Crystal record: Mg2LaZnP3 (P63/mmc)

The starting structure is a calculated one, made by putting other elements into a structure from the Materials Project or the Crystallography Open Database and relaxing it with the learned potential PET-OMat.

We optimised the atoms and lattice with plane-wave HSE06 in VASP, keeping the symmetry. For comparison we relaxed it with r2SCAN (VASP).

Computing times, on virtual CPUs of a shared Intel Xeon server
Method | k-points | One run
HSE06 (VASP) | 4×4×1 | 5.4 min on 6 CPUs
r2SCAN (VASP) | 7×7×1 | 7.2 min on 2 CPUs
v2-sregTM (VASP) | 7×7×1 | 6.9 min on 1 CPU
HSEsol (VASP) | 4×4×1 | 4.5 min on 4 CPUs
One run is the wall time to compute the 14-atom cell from scratch, at fixed geometry with those k-points, plus any analysis of its bands, orbitals and charges, which differs between methods. Semilocal runs correct the energies, forces and stresses of HSE06 (VASP) for a coarse k-mesh, and a single run's time leaves them out.

The formation energy's elemental references include orthorhombic P. The HSE06 k-mesh is coarse, which can put its gap about 0.05 eV off.

The crystal is hexagonal (P63/mmc). Its primitive cell in extended XYZ format, in Å:
14
Lattice="4.1353 0 0 -2.0676 3.5813 0 0 0 21.4221" pbc="T T T"
Mg 0 2.388 13.546
Mg 2.068 1.194 7.876
Mg 2.068 1.194 2.835
Mg 0 2.388 18.587
P 0 2.388 16.067
P 2.068 1.194 5.356
P 0 2.388 1.777
P 2.068 1.194 19.645
P 2.068 1.194 12.488
P 0 2.388 8.934
Zn 0 2.388 5.356
Zn 2.068 1.194 16.067
La 0 0 0
La 0 0 10.711

At 0 K, the machine-learned potential PET-OMAD-S+D3(BJ) finds a vibration that is very soft or unstable.

Property | Method and value
Band gap (eV) | HSE06 gives 1.14, r2SCAN gives 0.79
Formation energy (eV/atom) | HSE06 gives −0.963, r2SCAN gives −0.997
Volume per atom (Å³) | HSE06 gives 22.66, r2SCAN gives 22.65

In HSE06 the gap is indirect; the valence edge is mainly P p; the conduction edge is mainly La d. Local-orbital PBEsol in the program SIESTA disagrees on the band gap, giving 0.46 eV. PBEsol in the program VASP disagrees on the band gap, giving 0.49 eV. PBEsol in the program GPAW has no result, as it didn't converge within the allowed steps. WC in the program GPAW has no result, as it didn't converge within the allowed steps.